Relaxed structures: SnGeBi4Te8

A uniaxial stress strained a sheet of SnGeBi4Te8 along a shortest lattice vector. Positive strain is tensile. The atoms and the rest of the lattice relaxed, so that the only stress is the imposed one.

A sheet of SnGeBi4Te8, relaxed in PBEsol (GPAW):
14
Lattice="0 -7.5127 0 4.3249 0 0 0 0 24.1579" pbc="T T F"
Te 2.162 -3.807 6.542
Te 0 -7.484 6.591
Bi 0 -2.522 8.247
Bi 2.162 -6.254 8.32
Te 2.162 -1.341 10.31
Te 0 -4.926 10.377
Ge 2.162 -3.756 12.079
Sn 0 0 12.079
Te 2.162 -6.172 13.848
Te 0 -2.587 13.78
Bi 2.162 -1.258 15.838
Bi 0 -4.991 15.911
Te 2.162 -3.706 17.615
Te 0 -0.028 17.567

A sheet of SnGeBi4Te8, -1% uniaxial strain along a shortest lattice vector, relaxed in PBEsol (GPAW):
14
Lattice="0 -7.5307 0 4.2817 0 0 0 0 24.1579" pbc="T T F"
Te 2.141 -3.85 6.521
Te 0 -0.006 6.57
Bi 0 -2.553 8.233
Bi 2.141 -6.294 8.307
Te 2.141 -1.354 10.304
Te 0 -4.947 10.372
Ge 2.141 -3.765 12.079
Sn 0 0 12.079
Te 0 -2.583 13.786
Te 2.141 -6.176 13.854
Bi 0 -4.978 15.925
Bi 2.141 -1.237 15.851
Te 0 -7.525 17.588
Te 2.141 -3.681 17.637

A sheet of SnGeBi4Te8, +1% uniaxial strain along a shortest lattice vector, relaxed in PBEsol (GPAW):
14
Lattice="0 -7.4944 0 4.3682 0 0 0 0 24.1579" pbc="T T F"
Te 0 -7.433 6.612
Te 2.184 -3.763 6.564
Bi 2.184 -6.215 8.332
Bi 0 -2.491 8.261
Te 2.184 -1.328 10.316
Te 0 -4.904 10.383
Ge 2.184 -3.747 12.079
Sn 0 0 12.079
Te 2.184 -6.167 13.842
Te 0 -2.59 13.775
Bi 2.184 -1.28 15.826
Bi 0 -5.003 15.897
Te 0 -0.062 17.546
Te 2.184 -3.731 17.594

A sheet of SnGeBi4Te8, +2% uniaxial strain along a shortest lattice vector, relaxed in PBEsol (GPAW):
14
Lattice="0 -7.476 0 4.4114 0 0 0 0 24.1579" pbc="T T F"
Te 0 -7.381 6.632
Te 2.206 -3.721 6.585
Bi 2.206 -6.176 8.344
Bi 0 -2.461 8.274
Te 2.206 -1.315 10.322
Te 0 -4.882 10.388
Ge 2.206 -3.738 12.079
Sn 0 0 12.079
Te 2.206 -6.161 13.836
Te 0 -2.594 13.77
Bi 2.206 -1.3 15.813
Bi 0 -5.015 15.884
Te 0 -0.095 17.526
Te 2.206 -3.755 17.573

A sheet of SnGeBi4Te8, +2% uniaxial strain along a shortest lattice vector, other dimensions held, relaxed in PBEsol (GPAW):
14
Lattice="0 -7.5123 0 4.4114 0 0 0 0 24.1579" pbc="T T F"
Te 0 -7.43 6.646
Te 2.206 -3.753 6.599
Bi 0 -2.483 8.284
Bi 2.206 -6.215 8.352
Te 2.206 -1.326 10.327
Te 0 -4.91 10.392
Ge 2.206 -3.756 12.079
Sn 0 0 12.079
Te 2.206 -6.187 13.831
Te 0 -2.602 13.766
Bi 2.206 -1.297 15.806
Bi 0 -5.029 15.874
Te 0 -0.082 17.512
Te 2.206 -3.76 17.559
